Relaxed structures: ZrSn2PtS8

A uniaxial stress strained ZrSn2PtS8 along [1-100]. Positive strain is tensile. The atoms and the rest of the lattice relaxed, so that the only stress is the imposed one.

ZrSn2PtS8 (P3m1), +1% uniaxial strain along [1-100], relaxed in r2SCAN+rVV10 (VASP):
{"group": "Cm", "cell": {"a": 6.354, "b": 3.624, "c": 22.859, "beta": 90.17}, "sites": [["Pt", "2a", 0.4996, 0.5, 0.9994], ["S", "2a", 0.165, 0.5, 0.1755], ["S", "2a", 0.1667, 0.5, 0.4368], ["S", "2a", 0.1667, 0.5, 0.9478], ["S", "2a", 0.168, 0.5, 0.696], ["S", "2a", 0.3325, 0, 0.0509], ["S", "2a", 0.3326, 0, 0.3041], ["S", "2a", 0.3342, 0, 0.8235], ["S", "2a", 0.3344, 0, 0.5654], ["Sn", "2a", 0.0005, 0, 0.5011], ["Sn", "2a", 0.4988, 0.5, 0.2398], ["Zr", "2a", 0.0011, 0, 0.7598]]}

ZrSn2PtS8 (P3m1), +1% uniaxial strain along [1-100], relaxed in rev-vdW-DF2 (VASP):
{"group": "Cm", "cell": {"a": 6.378, "b": 3.638, "c": 22.487, "beta": 90.17}, "sites": [["Pt", "2a", 0.4999, 0.5, 0], ["S", "2a", 0.1648, 0.5, 0.172], ["S", "2a", 0.1665, 0.5, 0.4345], ["S", "2a", 0.167, 0.5, 0.9474], ["S", "2a", 0.1683, 0.5, 0.6958], ["S", "2a", 0.3322, 0, 0.3049], ["S", "2a", 0.3327, 0, 0.0525], ["S", "2a", 0.3341, 0, 0.5672], ["S", "2a", 0.3345, 0, 0.8256], ["Sn", "2a", 0.0003, 0, 0.5009], ["Sn", "2a", 0.4984, 0.5, 0.2385], ["Zr", "2a", 0.0013, 0, 0.7606]]}

ZrSn2PtS8 (P3m1), +2% uniaxial strain along [1-100], relaxed in r2SCAN+rVV10 (VASP):
{"group": "Cm", "cell": {"a": 6.417, "b": 3.617, "c": 22.774, "beta": 90.31}, "sites": [["Pt", "2a", 0.4993, 0.5, 0.9997], ["S", "2a", 0.1633, 0.5, 0.1751], ["S", "2a", 0.1666, 0.5, 0.4366], ["S", "2a", 0.1668, 0.5, 0.9482], ["S", "2a", 0.1695, 0.5, 0.6963], ["S", "2a", 0.3316, 0, 0.051], ["S", "2a", 0.3318, 0, 0.3038], ["S", "2a", 0.3352, 0, 0.8237], ["S", "2a", 0.3353, 0, 0.5652], ["Sn", "2a", 0.0009, 0, 0.5009], ["Sn", "2a", 0.4975, 0.5, 0.2395], ["Zr", "2a", 0.0022, 0, 0.76]]}

ZrSn2PtS8 (P3m1), +2% uniaxial strain along [1-100], relaxed in rev-vdW-DF2 (VASP):
{"group": "Cm", "cell": {"a": 6.442, "b": 3.631, "c": 22.395, "beta": 90.32}, "sites": [["Pt", "2a", 0.4996, 0.5, 0.0004], ["S", "2a", 0.1635, 0.5, 0.1717], ["S", "2a", 0.1663, 0.5, 0.4343], ["S", "2a", 0.1672, 0.5, 0.9479], ["S", "2a", 0.1697, 0.5, 0.696], ["S", "2a", 0.3315, 0, 0.3046], ["S", "2a", 0.332, 0, 0.0527], ["S", "2a", 0.3347, 0, 0.5671], ["S", "2a", 0.3354, 0, 0.8257], ["Sn", "2a", 0.0005, 0, 0.5007], ["Sn", "2a", 0.4974, 0.5, 0.2382], ["Zr", "2a", 0.0023, 0, 0.7608]]}

ZrSn2PtS8 (P3m1), +3% uniaxial strain along [1-100], relaxed in r2SCAN+rVV10 (VASP):
{"group": "Cm", "cell": {"a": 6.48, "b": 3.61, "c": 22.685, "beta": 90.41}, "sites": [["Pt", "2a", 0.4987, 0.5, 0.9999], ["S", "2a", 0.1618, 0.5, 0.1748], ["S", "2a", 0.1667, 0.5, 0.9485], ["S", "2a", 0.1668, 0.5, 0.4365], ["S", "2a", 0.1708, 0.5, 0.6965], ["S", "2a", 0.3306, 0, 0.051], ["S", "2a", 0.3311, 0, 0.3036], ["S", "2a", 0.3358, 0, 0.8238], ["S", "2a", 0.3364, 0, 0.5653], ["Sn", "2a", 0.0016, 0, 0.5009], ["Sn", "2a", 0.4964, 0.5, 0.2392], ["Zr", "2a", 0.0031, 0, 0.7601]]}

ZrSn2PtS8 (P3m1), +3% uniaxial strain along [1-100], relaxed in rev-vdW-DF2 (VASP):
{"group": "Cm", "cell": {"a": 6.505, "b": 3.625, "c": 22.298, "beta": 90.43}, "sites": [["Pt", "2a", 0.4992, 0.5, 0.0007], ["S", "2a", 0.1621, 0.5, 0.1713], ["S", "2a", 0.1661, 0.5, 0.4339], ["S", "2a", 0.1673, 0.5, 0.9484], ["S", "2a", 0.1714, 0.5, 0.6963], ["S", "2a", 0.3308, 0, 0.3044], ["S", "2a", 0.3311, 0, 0.0529], ["S", "2a", 0.3353, 0, 0.5669], ["S", "2a", 0.3363, 0, 0.8259], ["Sn", "2a", 0.0006, 0, 0.5004], ["Sn", "2a", 0.4963, 0.5, 0.2379], ["Zr", "2a", 0.0035, 0, 0.761]]}

ZrSn2PtS8 (P3m1), +3% uniaxial strain along [1-100], other dimensions held, relaxed in r2SCAN+rVV10 (VASP):
{"group": "Cm", "cell": {"a": 6.48, "b": 3.632, "c": 22.941, "beta": 90.0}, "sites": [["Pt", "2a", 0.4989, 0.5, 0.9998], ["S", "2a", 0.1627, 0.5, 0.1754], ["S", "2a", 0.1673, 0.5, 0.4373], ["S", "2a", 0.1677, 0.5, 0.9492], ["S", "2a", 0.1729, 0.5, 0.6976], ["S", "2a", 0.3295, 0, 0.3026], ["S", "2a", 0.3301, 0, 0.0502], ["S", "2a", 0.3343, 0, 0.5645], ["S", "2a", 0.3357, 0, 0.8232], ["Sn", "2a", 0.0008, 0, 0.5009], ["Sn", "2a", 0.4961, 0.5, 0.239], ["Zr", "2a", 0.0041, 0, 0.7603]]}

ZrSn2PtS8 (P3m1), +3% uniaxial strain along [1-100], other dimensions held, relaxed in rev-vdW-DF2 (VASP):
{"group": "Cm", "cell": {"a": 6.505, "b": 3.646, "c": 22.573, "beta": 90.0}, "sites": [["Pt", "2a", 0.4988, 0.5, 0.0005], ["S", "2a", 0.1606, 0.5, 0.1718], ["S", "2a", 0.1676, 0.5, 0.9489], ["S", "2a", 0.168, 0.5, 0.4351], ["S", "2a", 0.1748, 0.5, 0.6975], ["S", "2a", 0.327, 0, 0.3031], ["S", "2a", 0.3299, 0, 0.0519], ["S", "2a", 0.3349, 0, 0.5663], ["S", "2a", 0.3374, 0, 0.8253], ["Sn", "2a", 0.0015, 0, 0.5007], ["Sn", "2a", 0.4936, 0.5, 0.2375], ["Zr", "2a", 0.0059, 0, 0.7613]]}
